Zr2TaNbC2N2 (Pc)

Zr2TaNbC2N2 was built from ZrNbCN (R3m; itself made from NbN by substitution) by making a 2 + 2 superlattice of Nb and Ta (11-20) planes.

How was it computed?
We optimised the atoms and lattice with plane-wave PBEsol in VASP, keeping the symmetry. For comparison we relaxed it with the machine-learned potential PET-OMat-S.

Computing times, on virtual CPUs of a shared server
Method | k-points | One run
PBEsol (VASP) | 7×7×5 | 2.6 min on 8 CPUs
r2SCAN (VASP) | 7×7×5 | 3.2 min on 16 CPUs
PET-OMat-S | n/a | under 1 s on 1 CPU
One run is the wall time to compute the 16-atom cell from scratch, at fixed geometry with those k-points, plus any analysis of its bands, orbitals and charges, which differs between methods.

The density of states is a broadened average over interpolated bands, and can be 20% or more from the value at the Fermi level itself. The formation energy's elemental references include diamond-cubic C.

What does the calculation predict?
Formation energy (eV/atom): PBEsol gives −1.238, PET-OMat-S gives −1.134
Volume per atom (Å³): PBEsol gives 11.47, PET-OMat-S gives 11.81
Bulk modulus (GPa): PET-OMat-S gives 256
Density of states within 0.4 eV of E_F (states/eV per atom): PBEsol gives 0.31

It has no band gap in PBEsol, and the states at the Fermi level are mainly Nb d, Zr d and Ta d.

What is known of its stability?
At 0 K, PET-OMat-S finds no imaginary vibration at the zone centre.

Where are the atoms?
The crystal is monoclinic (Pc). Its primitive cell in POSCAR format:
Zr2TaNbC2N2
1.0
1.8329 -5.2013 0
-5.5388 -0.0007 0
0 0 -6.3681
C N Zr Ta Nb
4 4 4 2 2
Direct
0.9969 0.9873 0.9988
0.9955 0.9894 0.5013
0.4955 0.9894 0.2487
0.4969 0.9873 0.7512
0.5012 0.5115 0.997
0.5054 0.5086 0.5032
0.0054 0.5086 0.2468
0.0012 0.5115 0.753
0.7475 0.2431 0.0009
0.7483 0.2443 0.4989
0.2483 0.2443 0.2511
0.2475 0.2431 0.7491
0.252 0.7576 0.0015
0.752 0.7576 0.7485
0.2532 0.7582 0.4986
0.7532 0.7582 0.2514